Relaxed structures: Rb2NaScF6

In Rb2NaScF6, a fraction x of the Rb atoms was replaced by Cs. Every composition used one cell of 10 atoms with 2 of these sites, and the atoms and the lattice relaxed.

Rb2NaScF6 (Fm-3m), relaxed in PBEsol (Quantum ESPRESSO):
{"group": "Fm-3m", "cell": {"a": 8.587}, "sites": [["F", "24e", 0, 0, 0.2342], ["Na", "4b", 0, 0, 0.5], ["Rb", "8c", 0.25, 0.25, 0.25], ["Sc", "4a", 0, 0, 0]]}
